Ti3Co2PdGe3 (Amm2)

This crystal was derived from TiPdGe (P-62m) by replacing 66.7% of the Pd by Co in an ordered pattern.

The geometry is from PBEsol (VASP, 500 eV cutoff) under symmetry constraints. Single-point runs followed with LDA (Quantum ESPRESSO). Values from the machine-learned potential SevenNet-0 follow a separate relaxation.

Computing times, on virtual CPUs of a shared server
Method | k-points | One run
PBEsol (VASP) | 5×5×8 | not given
LDA (Quantum ESPRESSO) | 5×5×8 | 6 min on 8 CPUs
SevenNet-0 | n/a | under 1 s on 1 CPU
One run is the wall time to compute the 9-atom cell from scratch, at fixed geometry with those k-points, plus any analysis of its bands, orbitals and charges, which differs between methods.

The density of states is a broadened average over interpolated bands, and can be 20% or more from the value at the Fermi level itself. The spins were started parallel, and another order may lie lower.

Property | PBEsol | SevenNet-0 | LDA
Formation energy (eV/atom) | −0.683 | −0.678 | n/a
Spin moment per atom (μB) | 0.07 | n/a | 0.00
Volume per atom (Å³) | 13.94 | 14.43 | n/a
Bulk modulus (GPa) | n/a | 148 | n/a
Density of states within 0.4 eV of E_F (states/eV per atom) | 0.81 | n/a | 0.83

It has no band gap in PBEsol, and the states at the Fermi level are mainly Ti d and Co d.

At 0 K, SevenNet-0 finds it unstable, with imaginary vibration in a supercell of 72 atoms (down to 34i cm⁻¹). Its PBEsol energy of mixing from TiPdGe and TiCoGe in the P31m structure is +14 meV/atom.

The crystal is orthorhombic (Amm2). Its primitive cell in JSON:
{"lattice_angstrom": [[6.171, 0.1165, 0.0], [-2.9846, 5.4025, 0.0], [0.0, 0.0, 3.7234]], "species": ["Ti", "Ti", "Ti", "Ge", "Ge", "Ge", "Co", "Co", "Pd"], "fractional": [[0.4184, 0.4184, 0.9999], [0.5599, 0.9938, 0.9999], [0.9938, 0.5599, 0.9999], [0.6656, 0.3209, 0.4999], [0.0176, 0.0176, 0.0001], [0.3209, 0.6656, 0.4999], [0.0111, 0.2558, 0.5001], [0.2558, 0.0111, 0.5001], [0.757, 0.757, 0.5]]}